Crystal record: InGa4P2Sb3 (R3m)

The starting structure is that of InGa4Sb5 (R3m), with 2/5 of the Sb replaced by P in one ordered arrangement.

PBEsol: plane-wave DFT (VASP), gave the structure
PET-OMat-S: machine-learned potential, relaxed for itself

Computing times, on virtual CPUs of a shared server
Method | k-points | One run
PBEsol (VASP) | 8×8×8 | 3.6 min on 4 CPUs
r2SCAN (VASP) | 8×8×8 | 4.2 min on 16 CPUs
PET-OMat-S | n/a | under 1 s on 1 CPU
One run is the wall time to compute the 10-atom cell from scratch, at fixed geometry with those k-points, plus any analysis of its bands, orbitals and charges, which differs between methods.

The density of states is a broadened average over interpolated bands, and can be 20% or more from the value at the Fermi level itself. The formation energy's elemental references include orthorhombic P.

Formation energy (eV/atom): PBEsol gives −0.153, PET-OMat-S gives −0.178
Volume per atom (Å³): PBEsol gives 26.15, PET-OMat-S gives 27.40
Bulk modulus (GPa): PET-OMat-S gives 51
Density of states at E_F (states/eV per atom): PBEsol gives 0.03

It has no band gap in PBEsol, and the states at the Fermi level are mainly Sb p and Ga p.

At 0 K, PET-OMat-S finds no imaginary vibration in a supercell of 40 atoms.

data_InGa4P2Sb3
_symmetry_space_group_name_H-M 'R3m'
_symmetry_Int_Tables_number 160
_cell_length_a 4.197
_cell_length_b 4.197
_cell_length_c 51.432
_cell_angle_alpha 90
_cell_angle_beta 90
_cell_angle_gamma 120
loop_
_atom_site_label
_atom_site_fract_x
_atom_site_fract_y
_atom_site_fract_z
P1 0 0 0.549
P2 0 0 0.7539
Ga1 0 0 0.9978
Ga2 0 0 0.5948
Ga3 0 0 0.2029
Ga4 0 0 0.7997
In1 0 0 0.4044
Sb1 0 0 0.9467
Sb2 0 0 0.1514
Sb3 0 0 0.3496